Relaxed structures: In2GaAlP4

One point defect at a time was put into In2GaAlP4: Ga vacancy; In-on-Ga antisite; O interstitial. The perfect cell has 32 atoms. Its lattice was held, and the atoms relaxed.

In2GaAlP4 (P-42m), relaxed in PBE (VASP):
{"group": "P-42m", "cell": {"a": 5.715, "c": 5.752}, "sites": [["Al", "1d", 0.5, 0.5, 0], ["Ga", "1a", 0, 0, 0], ["In", "2f", 0, 0.5, 0.5], ["P", "4n", 0.2508, 0.2508, 0.7718]]}

A neutral Ga vacancy in In2GaAlP4 (P-42m), 32-atom cell, spin-polarized, relaxed in PBE (VASP):
{"group": "I-42m", "cell": {"a": 11.43, "c": 11.503}, "sites": [["Al", "8i", 0.2485, 0.2485, 0.4985], ["Ga", "2b", 0, 0, 0.5], ["Ga", "4c", 0, 0.5, 0], ["In", "16j", 0.0019, 0.2475, 0.755], ["P", "8i", 0.1239, 0.1239, 0.383], ["P", "8i", 0.1252, 0.1252, 0.8931], ["P", "16j", 0.1246, 0.3733, 0.6145]]}

A neutral In-on-Ga antisite in In2GaAlP4 (P-42m), 32-atom cell, relaxed in PBE (VASP):
{"group": "I-42m", "cell": {"a": 11.43, "c": 11.503}, "sites": [["Al", "8i", 0.2475, 0.2475, 0.4995], ["Ga", "2b", 0, 0, 0.5], ["Ga", "4c", 0, 0.5, 0], ["In", "2a", 0, 0, 0], ["In", "16j", 0.0002, 0.2523, 0.2519], ["P", "8i", 0.124, 0.124, 0.3854], ["P", "8i", 0.1329, 0.1329, 0.8792], ["P", "16j", 0.1246, 0.3743, 0.1129]]}

A neutral O interstitial in In2GaAlP4 (P-42m), 32-atom cell, relaxed in PBE (VASP):
33
Lattice="5.715 5.715 5.7517 -5.715 5.715 -5.7517 -5.715 -5.715 5.7517" pbc="T T T"
P -4.549 4.565 -1.587
P -1.333 1.32 -1.281
P -7.113 1.39 -1.276
P -1.405 7.096 -1.276
O -3.526 3.691 -0.742
Al -8.528 2.851 0.003
Ga 0.04 5.665 0.044
Al -2.845 8.52 0.019
Al -2.612 2.627 0.229
P -7.114 4.256 1.341
P -4.266 7.105 1.341
P -4.256 1.346 1.393
P -1.326 4.242 1.424
In -8.544 0.106 2.782
In -0.086 8.529 2.816
In -5.685 -2.895 2.921
In -2.842 -0.063 2.928
In -5.686 2.817 2.911
In -2.827 5.671 2.905
In 2.885 5.674 2.916
In 0.077 2.827 2.953
P -4.254 -1.469 4.473
P -1.478 1.468 4.45
P -4.245 4.235 4.463
P 1.478 4.248 4.49
Ga -0.09 0.078 5.765
Al -2.857 2.85 5.801
Ga -5.651 5.64 5.758
Ga 0.036 5.663 5.793
P -4.283 -4.243 7.012
P 4.257 4.267 7.036
P -4.257 1.402 7.11
P -1.411 4.249 7.111
